Relaxed structures: Cu3SbS4

In Cu3SbS4, one Sb atom in 4 was replaced by Cd, In or Te. All runs used one cell of 32 atoms, in which the atoms and the lattice relaxed.

Cd substituting for Sb in Cu3SbS4 (Pmn21), 1 in 4, relaxed in r2SCAN:
32
Lattice="0 -6.5304 -6.2843 0 6.5175 -6.2708 7.5291 -0.0065 -6.2775" pbc="T T T"
S 5.745 -2.231 -13.424
S 3.777 1.193 -13.412
Sb 3.765 -1.091 -12.552
Cu 5.653 -4.354 -12.54
Cu 5.662 2.148 -12.512
S 5.525 -4.262 -10.305
S 0 -1.259 -10.29
S 2.004 2.262 -10.298
S 5.513 2.21 -10.229
S 3.742 -1.072 -10.088
S 3.787 5.452 -10.081
Cu 3.831 -5.423 -9.409
Cu 1.862 -2.177 -9.441
Cu 5.613 -2.202 -9.426
Cd 0 1.066 -9.361
Cu 3.698 1.101 -9.402
Cu 1.916 4.322 -9.419
Cu 5.667 4.347 -9.434
S 5.721 -2.267 -7.143
S 1.784 -2.225 -7.147
S 3.752 1.2 -7.134
S 1.808 4.257 -7.136
S 0 -5.464 -6.972
S 0 1.087 -6.866
Cu 1.876 -4.348 -6.263
Sb 3.764 -1.085 -6.274
Cu 0 -1.084 -6.246
Cu 1.867 2.155 -6.235
Cu 0 5.379 -6.241
S 2.016 2.216 -3.951
S 0 -1.223 -3.944
Sb 0 1.086 -3.147

Cd substituting for Sb in Cu3SbS4 (Pmn21), 1 in 4, relaxed in PBEsol:
32
Lattice="0 -6.4692 -6.233 0 6.4561 -6.2193 7.4688 -0.0066 -6.2261" pbc="T T T"
S 5.727 -2.23 -13.328
S 3.743 1.215 -13.306
Cu 5.61 -4.317 -12.445
Sb 3.734 -1.086 -12.446
Cu 5.613 2.125 -12.409
S 5.482 -4.218 -10.223
S 0 -1.253 -10.209
S 1.987 2.244 -10.216
S 5.438 2.207 -10.163
S 3.713 -1.056 -9.963
S 3.756 5.406 -9.956
Cu 1.852 -2.156 -9.361
Cu 5.617 4.306 -9.354
Cu 3.798 -5.369 -9.325
Cu 5.57 -2.17 -9.347
Cd 0 1.054 -9.284
Cu 3.671 1.094 -9.318
Cu 1.899 4.292 -9.341
S 5.706 -2.262 -7.097
S 1.742 -2.223 -7.102
S 3.725 1.221 -7.08
S 1.763 4.201 -7.09
S 0 -5.423 -6.886
S 0 1.07 -6.806
Cu 1.859 -4.31 -6.219
Cu 0 -1.086 -6.192
Sb 3.735 -1.079 -6.219
Cu 1.856 2.131 -6.183
Cu 0 5.326 -6.197
S 0 -1.239 -3.927
S 2.03 2.214 -3.937
Sb 0 1.082 -3.127

Cd substituting for Sb in Cu3SbS4 (Pmn21), 1 in 4, relaxed in HSE06:
32
Lattice="0 -6.578 -6.3223 0 6.5553 -6.2987 7.5688 -0.0113 -6.3105" pbc="T T T"
S 5.734 -2.224 -13.467
S 3.804 1.119 -13.472
Cu 5.664 -4.398 -12.597
Sb 3.789 -1.116 -12.635
Cu 5.694 2.138 -12.556
S 5.555 -4.309 -10.353
S 0 -1.229 -10.34
S 2.014 2.258 -10.341
S 3.753 -1.111 -10.229
S 5.596 2.194 -10.237
S 3.816 5.455 -10.217
Cu 3.849 -5.492 -9.489
Cu 1.849 -2.189 -9.503
Cu 5.621 -2.233 -9.484
Cu 3.719 1.074 -9.477
Cu 1.948 4.333 -9.472
Cu 5.719 4.377 -9.491
Cd 0 1.086 -9.406
S 5.698 -2.263 -7.155
S 1.835 -2.212 -7.156
S 3.765 1.13 -7.161
S 0 -5.474 -7.068
S 1.871 4.304 -7.143
S 0 1.121 -6.928
Cu 1.905 -4.386 -6.286
Sb 3.78 -1.105 -6.325
Cu 0 -1.041 -6.267
Cu 0 5.439 -6.265
Cu 1.875 2.15 -6.246
S 0 -1.182 -3.928
S 1.973 2.205 -3.926
Sb 0 1.081 -3.149

In substituting for Sb in Cu3SbS4 (Pmn21), 1 in 4, relaxed in r2SCAN:
32
Lattice="0 -6.5325 -6.2753 0 6.5289 -6.2715 7.5324 -0.0018 -6.2734" pbc="T T T"
S 5.74 -2.232 -13.403
S 3.773 1.199 -13.397
Cu 5.658 -4.355 -12.531
Sb 3.764 -1.082 -12.539
Cu 5.663 2.166 -12.522
S 5.545 -4.277 -10.27
S 0 -1.228 -10.265
S 1.988 2.254 -10.268
S 5.538 2.22 -10.236
S 3.754 -1.076 -10.088
S 3.778 5.454 -10.086
Cu 3.802 -5.435 -9.39
Cu 1.882 -2.172 -9.412
Cu 5.63 -2.183 -9.407
In 0 1.076 -9.393
Cu 3.73 1.096 -9.388
Cu 1.902 4.347 -9.405
Cu 5.651 4.359 -9.41
S 5.729 -2.254 -7.129
S 1.793 -2.231 -7.129
S 3.76 1.201 -7.123
S 1.804 4.277 -7.127
S 0 -5.455 -6.964
S 0 1.09 -6.926
Cu 1.874 -4.353 -6.257
Cu 0 -1.089 -6.252
Sb 3.768 -1.08 -6.266
Cu 1.87 2.167 -6.249
Cu 0 5.41 -6.247
S 0 -1.207 -3.956
S 1.994 2.222 -3.962
Sb 0 1.091 -3.142

In substituting for Sb in Cu3SbS4 (Pmn21), 1 in 4, relaxed in PBEsol:
32
Lattice="0 -6.4729 -6.2257 0 6.4697 -6.2223 7.4752 -0.0016 -6.224" pbc="T T T"
S 5.723 -2.228 -13.31
S 3.743 1.223 -13.297
Cu 5.615 -4.317 -12.438
Sb 3.735 -1.074 -12.439
Cu 5.617 2.143 -12.422
S 5.492 -4.228 -10.196
S 0 -1.235 -10.191
S 1.984 2.243 -10.194
S 5.469 2.215 -10.17
S 3.725 -1.061 -9.969
S 3.751 5.411 -9.968
Cu 3.77 -5.382 -9.313
Cu 1.87 -2.155 -9.338
Cu 5.587 -2.153 -9.333
In 0 1.065 -9.319
Cu 3.705 1.09 -9.311
Cu 1.888 4.318 -9.331
Cu 5.605 4.317 -9.336
S 1.752 -2.226 -7.086
S 5.714 -2.249 -7.085
S 3.732 1.224 -7.073
S 1.762 4.222 -7.083
S 0 -5.413 -6.874
S 0 1.074 -6.855
Cu 1.86 -4.316 -6.214
Cu 0 -1.087 -6.2
Sb 3.741 -1.072 -6.215
Cu 1.858 2.145 -6.198
Cu 0 5.357 -6.204
S 0 -1.225 -3.937
S 2.006 2.217 -3.946
Sb 0 1.083 -3.117

In substituting for Sb in Cu3SbS4 (Pmn21), 1 in 4, relaxed in HSE06:
32
Lattice="0 -6.5816 -6.3079 0 6.5734 -6.2994 7.5758 -0.0041 -6.3036" pbc="T T T"
S 5.731 -2.222 -13.441
S 3.8 1.134 -13.449
Cu 5.672 -4.395 -12.579
Sb 3.788 -1.102 -12.614
Cu 5.699 2.161 -12.567
S 5.588 -4.321 -10.308
S 0 -1.2 -10.308
S 1.988 2.257 -10.304
S 3.767 -1.106 -10.217
S 5.615 2.207 -10.245
S 3.809 5.471 -10.212
Cu 3.833 -5.502 -9.458
Cu 1.871 -2.183 -9.467
Cu 5.648 -2.208 -9.462
Cu 3.743 1.076 -9.454
Cu 1.927 4.37 -9.457
Cu 5.704 4.395 -9.463
In 0 1.092 -9.438
S 0 -5.468 -7.056
S 5.71 -2.251 -7.139
S 1.845 -2.218 -7.137
S 3.776 1.138 -7.146
S 1.865 4.326 -7.135
S 0 1.123 -6.986
Cu 1.904 -4.391 -6.276
Sb 3.788 -1.098 -6.31
Cu 0 -1.045 -6.273
Cu 1.877 2.165 -6.263
Cu 0 5.474 -6.272
S 0 -1.164 -3.941
S 1.96 2.211 -3.941
Sb 0 1.094 -3.148

Te substituting for Sb in Cu3SbS4 (Pmn21), 1 in 4, relaxed in r2SCAN:
32
Lattice="0 -6.5347 -6.2984 0 6.5341 -6.2979 7.5383 -0.0003 -6.2981" pbc="T T T"
S 5.764 -2.218 -13.457
S 3.804 1.193 -13.451
Cu 5.715 -4.404 -12.721
Sb 3.786 -1.084 -12.592
Cu 5.588 2.236 -12.481
S 5.621 -4.366 -10.427
S 0 -1.112 -10.418
S 1.918 2.168 -10.427
S 2.105 -4.195 -10.175
S 5.433 2.339 -10.174
S 3.792 -1.082 -10.139
S 3.746 5.452 -10.139
Cu 3.85 -5.436 -9.427
Cu 5.599 -2.285 -9.435
Cu 1.845 -2.064 -9.446
Cu 3.688 1.099 -9.426
Cu 1.939 4.25 -9.435
Cu 5.693 4.47 -9.446
Te 0 1.089 -9.348
S 0 -5.45 -7.277
S 5.72 -2.265 -7.153
S 1.775 -2.218 -7.159
S 3.734 1.193 -7.153
S 1.818 4.269 -7.153
Cu 1.823 -4.404 -6.422
Cu 0 5.503 -6.415
Sb 3.752 -1.084 -6.294
Cu 0 -1.184 -6.187
S 0 1.092 -6.154
Cu 1.95 2.236 -6.182
S 0 -1.365 -3.879
Sb 0 1.079 -3.532

Te substituting for Sb in Cu3SbS4 (Pmn21), 1 in 4, relaxed in PBEsol:
32
Lattice="0 -6.477 -6.2326 0 6.4739 -6.2294 7.4912 -0.0015 -6.231" pbc="T T T"
S 5.751 -2.222 -13.326
S 3.77 1.211 -13.311
Cu 5.678 -4.368 -12.575
Sb 3.761 -1.081 -12.456
Cu 5.555 2.203 -12.36
S 5.568 -4.317 -10.314
S 0 -1.126 -10.304
S 1.923 2.158 -10.312
S 2.113 -4.148 -10.089
S 5.378 2.328 -10.087
S 3.767 -1.071 -9.986
S 3.724 5.405 -9.985
Cu 1.835 -2.045 -9.35
Cu 3.826 -5.385 -9.328
Cu 5.57 -2.259 -9.341
Cu 3.666 1.091 -9.327
Cu 1.921 4.216 -9.339
Cu 5.656 4.43 -9.349
Te 0 1.079 -9.197
S 0 -5.406 -7.172
S 5.717 -2.254 -7.088
S 1.74 -2.22 -7.095
S 3.721 1.213 -7.08
S 1.775 4.222 -7.086
Cu 1.813 -4.367 -6.344
Cu 0 5.444 -6.334
Sb 3.73 -1.079 -6.225
Cu 0 -1.175 -6.137
S 0 1.08 -6.132
Cu 1.936 2.204 -6.129
S 0 -1.375 -3.861
Sb 0 1.072 -3.485

Te substituting for Sb in Cu3SbS4 (Pmn21), 1 in 4, relaxed in HSE06:
32
Lattice="0 -6.5977 -6.3472 0 6.5842 -6.3333 7.5637 -0.0067 -6.3403" pbc="T T T"
S 5.751 -2.227 -13.521
S 3.829 1.117 -13.532
Cu 5.734 -4.473 -12.832
Sb 3.812 -1.114 -12.689
Cu 5.581 2.243 -12.52
S 5.684 -4.429 -10.492
S 0 -1.062 -10.492
S 1.88 2.162 -10.485
S 3.8 -1.13 -10.296
S 3.764 5.461 -10.289
S 2.075 -4.265 -10.198
S 5.489 2.326 -10.191
Cu 3.872 -5.535 -9.515
Cu 5.616 -2.31 -9.495
Cu 1.838 -2.085 -9.509
Cu 3.692 1.056 -9.508
Cu 1.948 4.281 -9.488
Cu 5.726 4.506 -9.502
Te 0 1.094 -9.443
S 0 -5.481 -7.408
S 5.677 -2.264 -7.172
S 1.813 -2.221 -7.181
S 3.735 1.124 -7.191
S 1.886 4.327 -7.165
Cu 1.83 -4.466 -6.492
Cu 0 5.594 -6.488
Sb 3.752 -1.107 -6.349
Cu 0 -1.159 -6.217
S 0 1.124 -6.151
Cu 1.982 2.249 -6.179
S 0 -1.318 -3.868
Sb 0 1.088 -3.572
